Monoclinic CaZn4O5 from first principles

CaZn4O5 was derived from MgZn4O5 (C2/m; itself made from ZnO by substitution) by replacing Mg by Ca.

How was it computed?
HSE06: hybrid DFT (our DFT code), gave the structure
r2SCAN: meta-GGA DFT (our DFT code), relaxed for itself
MACE-MPA-0: machine-learned potential, relaxed for itself

Computing times, on virtual CPUs of a shared AMD EPYC server
Method | k-points | One run
HSE06 (our DFT code) | 8×8×8 | 49 s on 8 CPUs
r2SCAN (our DFT code) | 8×8×8 | 1.7 min on 1 CPU
r2SCAN+D3(BJ) (our DFT code) | 8×8×8 | 89 s on 2 CPUs
SCAN+rVV10 (VASP) | 8×8×8 | not given
DD-RSH-CAM (our DFT code) | 5×5×5 | 79 s on 2 CPUs
MACE-MPA-0 | n/a | under 1 s on 1 CPU
One run is the wall time to compute the 10-atom cell from scratch, at fixed geometry with those k-points, plus any analysis of its bands, orbitals and charges, which differs between methods. One run of DD-RSH-CAM (our DFT code) leaves out the run for its permittivity.

A machine-learned potential finds that this structure, once disturbed, distorts and gains at least 6 meV per atom.

Where are the atoms?
data_CaZn4O5
_symmetry_space_group_name_H-M 'C2/m'
_symmetry_Int_Tables_number 12
_cell_length_a 10.224
_cell_length_b 3.098
_cell_length_c 7.604
_cell_angle_alpha 90
_cell_angle_beta 119.04
_cell_angle_gamma 90
loop_
_atom_site_label
_atom_site_fract_x
_atom_site_fract_y
_atom_site_fract_z
O1 0.6045 0 0.3834
O2 0 0 0
O3 0.7923 0 0.1881
Ca1 0 0 0.5
Zn1 0.1919 0 0.29
Zn2 0.3972 0 0.0911

Ca has 6 O at 2.29 Å; Zn has 6 O at 2.07 to 2.34 Å.

What is known of its stability?
At 0 K, PBEsol in our DFT code finds no imaginary vibration at the zone centre, though MACE-MPA-0 finds it unstable, with imaginary vibration in a supercell of 80 atoms (down to 69i cm⁻¹).

What does the calculation predict?
Property | HSE06 | r2SCAN | MACE-MPA-0
Band gap (eV) | 3.15 | 2.07 | n/a
Formation energy (eV/atom) | −1.702 | −1.842 | −1.747
Volume per atom (Å³) | 10.53 | 10.48 | 10.97
Bulk modulus (GPa) | n/a | n/a | 143
Harmonic-mean electron mass (m_e) | n/a | 0.251 | n/a
Shear modulus (GPa) | n/a | n/a | 54

The force field rigid-ion Morse disagrees on the shear modulus, giving 81 GPa. The hybrid DD-RSH-CAM in our DFT code disagrees on the band gap, giving 4.50 eV.